Relaxed structures: RbTlBr3

In RbTlBr3, one Tl atom in 6 (site 1 of 2) was replaced by Zn, Sn or Hg. All runs used one cell of 30 atoms, in which the atoms and the lattice relaxed.

RbTlBr3 (R-3), relaxed in r2SCAN:
{"group": "R-3", "cell": {"a": 8.378, "c": 19.016}, "sites": [["Br", "18f", 0.0362, 0.4321, 0.7507], ["Rb", "6c", 0, 0, 0.2358], ["Tl", "3a", 0, 0, 0], ["Tl", "3b", 0, 0, 0.5]]}

RbTlBr3 (R-3), relaxed in PBEsol:
{"group": "R-3", "cell": {"a": 8.25, "c": 18.92}, "sites": [["Br", "18f", 0.0325, 0.432, 0.7512], ["Rb", "6c", 0, 0, 0.2333], ["Tl", "3a", 0, 0, 0], ["Tl", "3b", 0, 0, 0.5]]}

RbTlBr3 (R-3), relaxed in r2SCAN+D3(BJ)-ATM:
{"group": "R-3", "cell": {"a": 8.348, "c": 18.716}, "sites": [["Br", "18f", 0.0354, 0.4302, 0.7512], ["Rb", "6c", 0, 0, 0.2387], ["Tl", "3a", 0, 0, 0], ["Tl", "3b", 0, 0, 0.5]]}

Zn substituting for Tl (site 1 of 2) in RbTlBr3 (R-3), 1 in 6, relaxed in r2SCAN:
{"group": "P-3", "cell": {"a": 8.119, "c": 19.225}, "sites": [["Br", "6g", 0.0193, 0.4428, 0.2429], ["Br", "6g", 0.0859, 0.2998, 0.9224], ["Br", "6g", 0.1034, 0.7449, 0.4109], ["Rb", "2c", 0, 0, 0.2296], ["Rb", "2d", "1/3", "2/3", 0.0814], ["Rb", "2d", "1/3", "2/3", 0.5678], ["Tl", "1b", 0, 0, 0.5], ["Tl", "2d", "1/3", "2/3", 0.3265], ["Tl", "2d", "1/3", "2/3", 0.8452], ["Zn", "1a", 0, 0, 0]]}

Zn substituting for Tl (site 1 of 2) in RbTlBr3 (R-3), 1 in 6, relaxed in PBEsol:
{"group": "P-3", "cell": {"a": 7.998, "c": 19.132}, "sites": [["Br", "6g", 0.017, 0.444, 0.2401], ["Br", "6g", 0.089, 0.3021, 0.9228], ["Br", "6g", 0.1012, 0.747, 0.4107], ["Rb", "2c", 0, 0, 0.2273], ["Rb", "2d", "1/3", "2/3", 0.0825], ["Rb", "2d", "1/3", "2/3", 0.5619], ["Tl", "1b", 0, 0, 0.5], ["Tl", "2d", "1/3", "2/3", 0.3256], ["Tl", "2d", "1/3", "2/3", 0.8451], ["Zn", "1a", 0, 0, 0]]}

Zn substituting for Tl (site 1 of 2) in RbTlBr3 (R-3), 1 in 6, relaxed in r2SCAN+D3(BJ)-ATM:
{"group": "P-3", "cell": {"a": 8.081, "c": 19.018}, "sites": [["Br", "6g", 0.0172, 0.5763, 0.7569], ["Br", "6g", 0.0832, 0.7836, 0.078], ["Br", "6g", 0.1023, 0.3571, 0.5887], ["Rb", "2c", 0, 0, 0.2324], ["Rb", "2d", "1/3", "2/3", 0.4289], ["Rb", "2d", "1/3", "2/3", 0.9192], ["Tl", "1b", 0, 0, 0.5], ["Tl", "2d", "1/3", "2/3", 0.1543], ["Tl", "2d", "1/3", "2/3", 0.6734], ["Zn", "1a", 0, 0, 0]]}

Sn substituting for Tl (site 1 of 2) in RbTlBr3 (R-3), 1 in 6, relaxed in r2SCAN:
{"group": "P-3", "cell": {"a": 8.298, "c": 19.607}, "sites": [["Br", "6g", 0.0264, 0.6023, 0.7584], ["Br", "6g", 0.0607, 0.7756, 0.0771], ["Br", "6g", 0.0905, 0.3522, 0.5877], ["Rb", "2c", 0, 0, 0.2761], ["Rb", "2d", "1/3", "2/3", 0.446], ["Rb", "2d", "1/3", "2/3", 0.896], ["Sn", "1a", 0, 0, 0], ["Tl", "1b", 0, 0, 0.5], ["Tl", "2d", "1/3", "2/3", 0.1682], ["Tl", "2d", "1/3", "2/3", 0.6715]]}

Sn substituting for Tl (site 1 of 2) in RbTlBr3 (R-3), 1 in 6, relaxed in PBEsol:
{"group": "P-3", "cell": {"a": 8.155, "c": 19.539}, "sites": [["Br", "6g", 0.0237, 0.4244, 0.2411], ["Br", "6g", 0.0692, 0.2931, 0.9227], ["Br", "6g", 0.0911, 0.7431, 0.4133], ["Rb", "2c", 0, 0, 0.2767], ["Rb", "2d", "1/3", "2/3", 0.1041], ["Rb", "2d", "1/3", "2/3", 0.5526], ["Sn", "1a", 0, 0, 0], ["Tl", "1b", 0, 0, 0.5], ["Tl", "2d", "1/3", "2/3", 0.3285], ["Tl", "2d", "1/3", "2/3", 0.8322]]}

Sn substituting for Tl (site 1 of 2) in RbTlBr3 (R-3), 1 in 6, relaxed in r2SCAN+D3(BJ)-ATM:
{"group": "P-3", "cell": {"a": 8.286, "c": 19.191}, "sites": [["Br", "6g", 0.0261, 0.6034, 0.7597], ["Br", "6g", 0.0572, 0.7732, 0.0786], ["Br", "6g", 0.0888, 0.3518, 0.5875], ["Rb", "2c", 0, 0, 0.2729], ["Rb", "2d", "1/3", "2/3", 0.4428], ["Rb", "2d", "1/3", "2/3", 0.899], ["Sn", "1a", 0, 0, 0], ["Tl", "1b", 0, 0, 0.5], ["Tl", "2d", "1/3", "2/3", 0.1668], ["Tl", "2d", "1/3", "2/3", 0.6716]]}

Hg substituting for Tl (site 1 of 2) in RbTlBr3 (R-3), 1 in 6, relaxed in r2SCAN:
{"group": "P-3", "cell": {"a": 8.197, "c": 19.297}, "sites": [["Br", "6g", 0.0233, 0.5835, 0.7545], ["Br", "6g", 0.0923, 0.7737, 0.0813], ["Br", "6g", 0.1009, 0.361, 0.5872], ["Hg", "1a", 0, 0, 0], ["Rb", "2c", 0, 0, 0.2292], ["Rb", "2d", "1/3", "2/3", 0.4344], ["Rb", "2d", "1/3", "2/3", 0.9179], ["Tl", "1b", 0, 0, 0.5], ["Tl", "2d", "1/3", "2/3", 0.1635], ["Tl", "2d", "1/3", "2/3", 0.6706]]}

Hg substituting for Tl (site 1 of 2) in RbTlBr3 (R-3), 1 in 6, relaxed in PBEsol:
{"group": "P-3", "cell": {"a": 8.061, "c": 19.267}, "sites": [["Br", "6g", 0.0191, 0.577, 0.7577], ["Br", "6g", 0.098, 0.7761, 0.0806], ["Br", "6g", 0.0984, 0.355, 0.588], ["Hg", "1a", 0, 0, 0], ["Rb", "2c", 0, 0, 0.2274], ["Rb", "2d", "1/3", "2/3", 0.4406], ["Rb", "2d", "1/3", "2/3", 0.9174], ["Tl", "1b", 0, 0, 0.5], ["Tl", "2d", "1/3", "2/3", 0.1634], ["Tl", "2d", "1/3", "2/3", 0.6715]]}

Hg substituting for Tl (site 1 of 2) in RbTlBr3 (R-3), 1 in 6, relaxed in r2SCAN+D3(BJ)-ATM:
{"group": "P-3", "cell": {"a": 8.166, "c": 19.063}, "sites": [["Br", "6g", 0.022, 0.5845, 0.7544], ["Br", "6g", 0.0901, 0.771, 0.0815], ["Br", "6g", 0.0992, 0.36, 0.5866], ["Hg", "1a", 0, 0, 0], ["Rb", "2c", 0, 0, 0.2317], ["Rb", "2d", "1/3", "2/3", 0.4313], ["Rb", "2d", "1/3", "2/3", 0.9199], ["Tl", "1b", 0, 0, 0.5], ["Tl", "2d", "1/3", "2/3", 0.1637], ["Tl", "2d", "1/3", "2/3", 0.6703]]}
